Crystal record: ZrTiGaC (P-6m2)

The starting structure is that of Ti2AlC (P6_3/mmc), with Al replaced by Ga and half of the Ti replaced by Zr in one ordered arrangement.

Structure relaxed by PBEsol in the program Quantum ESPRESSO. Relaxed separately: the machine-learned potential PET-MAD-S 1.6 and r2SCAN (our DFT code).

Computing times, on virtual CPUs of a shared Intel Xeon (Granite Rapids) server
Method | k-points | One run
PBEsol (Quantum ESPRESSO) | 14×14×3 | 4.3 min on 8 CPUs
r2SCAN (our DFT code) | 14×14×3 | not given
PET-MAD-S 1.6 | n/a | under 1 s on 1 CPU
One run is the wall time to compute the 8-atom cell from scratch, at fixed geometry with those k-points, plus any analysis of its bands, orbitals and charges, which differs between methods.

The density of states is a broadened average over interpolated bands, and can be 20% or more from the value at the Fermi level itself. The formation energy's elemental references include diamond-cubic C.

The crystal is hexagonal (P-6m2). Its primitive cell in fractional coordinates:
a, b, c = 3.176, 3.176, 13.732 Å; α, β, γ = 90°, 90°, 120°
C 0 0 0.7348
C 0 0 0.2652
Ti 0.6667 0.3333 0.3433
Ti 0.6667 0.3333 0.6567
Ga 0.3333 0.6667 0.5
Ga 0.6667 0.3333 0
Zr 0.3333 0.6667 0.8308
Zr 0.3333 0.6667 0.1692

Property | Method and value
Formation energy (eV/atom) | PBEsol gives −0.778, PET-MAD-S 1.6 gives −0.827, r2SCAN gives −0.829
Volume per atom (Å³) | PBEsol gives 15.00, PET-MAD-S 1.6 gives 15.31, r2SCAN gives 15.34
Bulk modulus (GPa) | PET-MAD-S 1.6 gives 132
Density of states at E_F (states/eV per atom) | PBEsol gives 0.32, r2SCAN gives 0.30

It has no band gap in PBEsol, and the states at the Fermi level are mainly Zr d and Ti d.

At 0 K, PET-MAD-S 1.6 finds it unstable, with imaginary vibration in a supercell of 32 atoms (down to 39i cm⁻¹).